Relaxed structures: VN

In VN, every V atom was replaced by Ti, Cr, Nb or Hf. Each began in the structure of VN, and the atoms and the lattice relaxed within its symmetry.

VN (Fm-3m), unstable to distortion according to a learned potential, relaxed in r2SCAN+rVV10 (VASP):
{"group": "Fm-3m", "cell": {"a": 4.103}, "sites": [["N", "4b", 0, 0, 0.5], ["V", "4a", 0, 0, 0]]}

CrN (Fm-3m), spin-polarized, not the ground state, relaxed in PBE (our DFT code):
{"group": "Fm-3m", "cell": {"a": 4.148}, "sites": [["Cr", "4a", 0, 0, 0], ["N", "4b", 0, 0, 0.5]]}

CrN (Fm-3m), spin-polarized, not the ground state, relaxed in PBEsol (VASP):
{"group": "Fm-3m", "cell": {"a": 4.068}, "sites": [["Cr", "4a", 0, 0, 0], ["N", "4b", 0, 0, 0.5]]}

NbN (Fm-3m), unstable to distortion according to a learned potential, relaxed in r2SCAN+rVV10 (VASP):
{"group": "Fm-3m", "cell": {"a": 4.442}, "sites": [["N", "4b", 0, 0, 0.5], ["Nb", "4a", 0, 0, 0]]}

HfN (Fm-3m), relaxed in r2SCAN+rVV10 (VASP):
{"group": "Fm-3m", "cell": {"a": 4.504}, "sites": [["Hf", "4a", 0, 0, 0], ["N", "4b", 0, 0, 0.5]]}

TiN (Fm-3m), held on the lattice of VN, relaxed in PBE (our DFT code):
{"group": "Fm-3m", "cell": {"a": 4.117}, "sites": [["N", "4b", 0, 0, 0.5], ["Ti", "4a", 0, 0, 0]]}

TiN (Fm-3m), held on the lattice of VN, relaxed in r2SCAN+rVV10 (VASP):
{"group": "Fm-3m", "cell": {"a": 4.103}, "sites": [["N", "4b", 0, 0, 0.5], ["Ti", "4a", 0, 0, 0]]}
